Relaxed structures: Nb3Al

In Nb3Al, one Al atom in 8 was replaced by W or Ir. All runs used one cell of 32 atoms, in which the atoms and the lattice relaxed.

Nb3Al (Pm-3n), relaxed in HSE12:
{"group": "Pm-3n", "cell": {"a": 5.159}, "sites": [["Al", "2a", 0, 0, 0], ["Nb", "6d", 0, 0.25, 0.5]]}

W substituting for Al in Nb3Al (Pm-3n), 1 in 8, relaxed in r2SCAN:
{"group": "Im-3", "cell": {"a": 10.373}, "sites": [["Al", "6b", 0, 0, 0.5], ["Al", "8c", 0.25, 0.25, 0.25], ["Nb", "24g", 0, 0.1237, 0.2504], ["Nb", "24g", 0, 0.376, 0.2492], ["W", "2a", 0, 0, 0]]}

W substituting for Al in Nb3Al (Pm-3n), 1 in 8, relaxed in PBEsol:
{"group": "Im-3", "cell": {"a": 10.293}, "sites": [["Al", "6b", 0, 0, 0.5], ["Al", "8c", 0.25, 0.25, 0.25], ["Nb", "24g", 0, 0.1239, 0.2504], ["Nb", "24g", 0, 0.3756, 0.2492], ["W", "2a", 0, 0, 0]]}

W substituting for Al in Nb3Al (Pm-3n), 1 in 8, relaxed in r2SCAN+SOC:
{"group": "Im-3", "cell": {"a": 10.372}, "sites": [["Al", "6b", 0, 0, 0.5], ["Al", "8c", 0.25, 0.25, 0.25], ["Nb", "24g", 0, 0.1236, 0.2504], ["Nb", "24g", 0, 0.376, 0.2492], ["W", "2a", 0, 0, 0]]}

W substituting for Al in Nb3Al (Pm-3n), 1 in 8, relaxed in HSE12:
{"group": "Im-3", "cell": {"a": 10.326}, "sites": [["Al", "6b", 0, 0, 0.5], ["Al", "8c", 0.25, 0.25, 0.25], ["Nb", "24g", 0, 0.1228, 0.2506], ["Nb", "24g", 0, 0.3764, 0.2494], ["W", "2a", 0, 0, 0]]}

W substituting for Al in Nb3Al (Pm-3n), 1 in 8, relaxed in HSE06:
{"group": "Im-3", "cell": {"a": 10.334}, "sites": [["Al", "6b", 0, 0, 0.5], ["Al", "8c", 0.25, 0.25, 0.25], ["Nb", "24g", 0, 0.123, 0.2506], ["Nb", "24g", 0, 0.3763, 0.2494], ["W", "2a", 0, 0, 0]]}

Ir substituting for Al in Nb3Al (Pm-3n), 1 in 8, relaxed in r2SCAN:
{"group": "Im-3", "cell": {"a": 10.353}, "sites": [["Al", "6b", 0, 0, 0.5], ["Al", "8c", 0.25, 0.25, 0.25], ["Ir", "2a", 0, 0, 0], ["Nb", "24g", 0, 0.1236, 0.2499], ["Nb", "24g", 0, 0.3737, 0.249]]}

Ir substituting for Al in Nb3Al (Pm-3n), 1 in 8, relaxed in PBEsol:
{"group": "Im-3", "cell": {"a": 10.275}, "sites": [["Al", "6b", 0, 0, 0.5], ["Al", "8c", 0.25, 0.25, 0.25], ["Ir", "2a", 0, 0, 0], ["Nb", "24g", 0, 0.1239, 0.2494], ["Nb", "24g", 0, 0.374, 0.2491]]}

Ir substituting for Al in Nb3Al (Pm-3n), 1 in 8, relaxed in r2SCAN+SOC:
{"group": "Im-3", "cell": {"a": 10.353}, "sites": [["Al", "6b", 0, 0, 0.5], ["Al", "8c", 0.25, 0.25, 0.25], ["Ir", "2a", 0, 0, 0], ["Nb", "24g", 0, 0.1236, 0.2499], ["Nb", "24g", 0, 0.3737, 0.2489]]}

Ir substituting for Al in Nb3Al (Pm-3n), 1 in 8, relaxed in HSE12:
{"group": "Im-3", "cell": {"a": 10.305}, "sites": [["Al", "6b", 0, 0, 0.5], ["Al", "8c", 0.25, 0.25, 0.25], ["Ir", "2a", 0, 0, 0], ["Nb", "24g", 0, 0.1228, 0.2506], ["Nb", "24g", 0, 0.3727, 0.2488]]}

Ir substituting for Al in Nb3Al (Pm-3n), 1 in 8, relaxed in HSE06:
{"group": "Im-3", "cell": {"a": 10.313}, "sites": [["Al", "6b", 0, 0, 0.5], ["Al", "8c", 0.25, 0.25, 0.25], ["Ir", "2a", 0, 0, 0], ["Nb", "24g", 0, 0.1232, 0.2503], ["Nb", "24g", 0, 0.3729, 0.2488]]}
